Relaxed structures: CsInBr3

In CsInBr3, every Br atom was replaced by Cl or I. Each began in the structure of CsInBr3, and the atoms and the lattice relaxed within its symmetry.

CsInCl3 (R-3), relaxed in PBEsol (GPAW):
{"group": "R-3", "cell": {"a": 7.763, "c": 18.366}, "sites": [["Cl", "18f", 0.0291, 0.4715, 0.7458], ["Cs", "6c", 0, 0, 0.2489], ["In", "3a", 0, 0, 0], ["In", "3b", 0, 0, 0.5]]}

CsInI3 (R-3), relaxed in r2SCAN (VASP):
{"group": "R-3", "cell": {"a": 8.651, "c": 21.144}, "sites": [["Cs", "6c", 0, 0, 0.25], ["I", "18f", 0.006, 0.4859, 0.7486], ["In", "3a", 0, 0, 0], ["In", "3b", 0, 0, 0.5]]}

CsInI3 (R-3c), held on the lattice of CsInBr3, relaxed in PBEsol (GPAW):
{"group": "R-3c", "cell": {"a": 8.102, "c": 19.297}, "sites": [["Cs", "6a", 0, 0, 0.25], ["I", "18e", 0, 0.4532, 0.75], ["In", "6b", 0, 0, 0]]}

CsInI3 (R-3c), held on the lattice of CsInBr3, relaxed in r2SCAN (VASP):
{"group": "R-3c", "cell": {"a": 8.213, "c": 19.634}, "sites": [["Cs", "6a", 0, 0, 0.25], ["I", "18e", 0, 0.4599, 0.75], ["In", "6b", 0, 0, 0]]}
